Relaxed structures: BaTiO3

Biaxial strain was applied to BaTiO3 in the (0001) plane. Positive strain is tensile. The atoms and the rest of the lattice relaxed, so that the only stress is the imposed one.

BaTiO3 (R3m), -2% biaxial strain in the (0001) plane, relaxed in PBE (VASP):
{"group": "R3m", "cell": {"a": 5.633, "c": 7.137}, "sites": [["Ba", "3a", 0, 0, 0.9984], ["O", "9b", 0.0045, 0.5022, 0.0152], ["Ti", "3a", 0, 0, 0.4849]]}

BaTiO3 (R3m), -1% biaxial strain in the (0001) plane, relaxed in PBE (VASP):
{"group": "R3m", "cell": {"a": 5.691, "c": 7.116}, "sites": [["Ba", "3a", 0, 0, 0.9978], ["O", "9b", 0.006, 0.503, 0.0159], ["Ti", "3a", 0, 0, 0.4833]]}

BaTiO3 (R3m), +2% biaxial strain in the (0001) plane, other dimensions held, relaxed in PBE (VASP):
{"group": "R3m", "cell": {"a": 5.863, "c": 7.097}, "sites": [["Ba", "3a", 0, 0, 0.0049], ["O", "9b", 0.1724, 0.3449, 0.3149], ["Ti", "3a", 0, 0, 0.5216]]}
